Triclinic GaBiV2O8 from first principles

GaBiV2O8 was derived from InVO4 (P2/c) by making a 2 + 2 superlattice of In and Ga (001) planes, then replacing In by Bi.

We optimised the atoms and lattice with plane-wave r2SCAN in VASP, keeping the symmetry. We then ran the hybrid HSE06 (VASP) on the result.

Computing times, on virtual CPUs of a shared Intel Xeon server
Method | k-points | One run
r2SCAN (VASP) | 5×4×2 | 4.5 min on 8 CPUs
TASK (VASP) | 5×4×2 | 26 min on 4 CPUs
M05-2X (VASP) | 3×2×1 | 7.5 min on 12 CPUs
HSE06 (VASP) | 3×2×1 | 6.9 min on 12 CPUs
One run is the wall time to compute the 24-atom cell from scratch, at fixed geometry with those k-points, plus any analysis of its bands, orbitals and charges, which differs between methods.

Spin-orbit coupling is left out of the properties listed below, though the crystal holds Bi.

data_GaBiV2O8
_symmetry_space_group_name_H-M 'P-1'
_symmetry_Int_Tables_number 2
_cell_length_a 4.822
_cell_length_b 5.95
_cell_length_c 10.039
_cell_angle_alpha 96.56
_cell_angle_beta 91.23
_cell_angle_gamma 100.85
loop_
_atom_site_label
_atom_site_fract_x
_atom_site_fract_y
_atom_site_fract_z
O1 0.3021 0.8611 0.0667
O2 0.7446 0.1666 0.4718
O3 0.2682 0.1793 0.7686
O4 0.2053 0.0754 0.3376
O5 0.1969 0.5576 0.2554
O6 0.6298 0.3342 0.2386
O7 0.2896 0.3935 0.5409
O8 0.2812 0.3872 0.0126
V1 0.5143 0.2941 0.3996
V2 0.4561 0.662 0.1213
Ga1 0.0077 0.7651 0.3601
Bi1 0.9899 0.1897 0.1592

Band gap (eV): r2SCAN gives 2.16, HSE06 gives 3.08
Formation energy (eV/atom): r2SCAN gives −2.189
Volume per atom (Å³): r2SCAN gives 11.70
Harmonic-mean electron mass (m_e): r2SCAN gives 2.309

In r2SCAN the gap is nearly direct; the valence edge is mainly O p; the conduction edge is mainly V d. M05-2X typically makes a semiconductor's gap 2.1 eV too wide. The hybrid M05-2X in the program VASP disagrees on the band gap, giving 6.17 eV.

At 0 K, the machine-learned potential PET-OMAD-S finds no imaginary vibration in a supercell of 48 atoms.